Relaxed structures: Ag3VTe4

In Ag3VTe4, one Te atom in 16 (site 3 of 3) was replaced by Br or I. All runs used one cell of 32 atoms, in which the atoms and the lattice relaxed.

Ag3VTe4 (Pmn21), relaxed in r2SCAN:
{"group": "Pmn2_1", "cell": {"a": 8.733, "b": 7.617, "c": 7.398}, "sites": [["Ag", "2a", 0, 0.1526, 0.0008], ["Ag", "4b", 0.2484, 0.3262, 0.4947], ["Te", "2a", 0, 0.1344, 0.6256], ["Te", "2a", 0, 0.824, 0.1723], ["Te", "4b", 0.238, 0.6714, 0.6211], ["V", "2a", 0, 0.8253, 0.51]]}

Ag3VTe4 (Pmn21), relaxed in PBEsol:
{"group": "Pmn2_1", "cell": {"a": 8.61, "b": 7.496, "c": 7.301}, "sites": [["Ag", "2a", 0, 0.1518, 0.9993], ["Ag", "4b", 0.2495, 0.3273, 0.4946], ["Te", "2a", 0, 0.1395, 0.626], ["Te", "2a", 0, 0.8241, 0.1704], ["Te", "4b", 0.2408, 0.6714, 0.6222], ["V", "2a", 0, 0.8263, 0.5111]]}

I substituting for Te (site 3 of 3) in Ag3VTe4 (Pmn21), 1 in 16, spin-polarized, relaxed in r2SCAN:
32
Lattice="-0.0034 7.6445 7.4233 -0.0165 -7.653 7.4321 8.7427 0.0033 7.4158" pbc="T T T"
Te 2.261 -2.496 6.523
Te 4.352 1.039 6.512
Ag 2.203 -5.148 7.319
V 4.355 -1.338 7.329
Ag 2.188 2.526 7.455
Te 4.413 -1.339 9.827
Te 4.326 6.249 9.842
I 2.143 -5.106 10.239
Te 8.73 -1.109 10.197
Te 2.057 2.461 10.23
Te 6.615 2.508 10.237
Ag 4.37 1.157 11.143
V 8.721 1.285 11.093
Ag 6.562 5.123 11.136
Ag 4.62 -6.65 11.207
Ag 6.557 -2.508 11.212
Ag 2.193 -2.215 11.23
Ag 2.144 5.086 11.179
Te 8.702 -6.312 13.571
Te 8.718 1.378 13.645
Te 4.388 1.01 13.921
Te 6.429 5.172 13.903
Te 2.238 -2.495 13.955
Te 6.408 -2.548 13.965
V 4.337 -1.351 14.773
Ag 8.691 -1.148 14.799
Ag 6.528 -5.175 14.933
Ag 6.513 2.556 14.859
Ag 8.704 6.505 14.87
Te 8.681 -1.034 17.591
Te 6.673 2.532 17.626
V 8.717 1.318 18.485

I substituting for Te (site 3 of 3) in Ag3VTe4 (Pmn21), 1 in 16, spin-polarized, relaxed in PBEsol:
32
Lattice="-0.0152 7.5043 7.3013 -0.0193 -7.5317 7.3296 8.6152 -0.0113 7.295" pbc="T T T"
V 0 1.29 3.583
Te 2.201 -2.453 6.413
Te 4.289 1.039 6.402
Ag 2.176 -5.048 7.226
V 4.296 -1.323 7.218
Ag 2.124 2.451 7.309
Te 4.36 -1.321 9.707
Te 4.265 6.124 9.715
Te 8.592 -1.077 10.04
Te 2.022 2.428 10.041
I 2.119 -5.015 10.085
Te 6.511 2.412 10.083
Ag 4.502 -6.52 11.033
Ag 6.465 -2.492 11.039
Ag 4.25 1.128 10.977
Ag 2.095 5.001 10.992
Ag 6.455 5.002 10.966
Ag 2.178 -2.202 11.072
Te 8.587 -6.226 13.388
Te 8.565 1.286 13.376
Te 6.327 -2.535 13.748
Te 4.308 1.002 13.702
Te 6.352 5.042 13.686
Te 2.169 -2.487 13.757
V 4.266 -1.348 14.554
Ag 8.559 -1.174 14.595
Ag 6.427 2.476 14.627
Ag 8.567 6.367 14.625
Ag 6.438 -5.109 14.702
Te 8.552 -1.088 17.322
Te 6.542 2.46 17.346
V 8.58 1.258 18.193
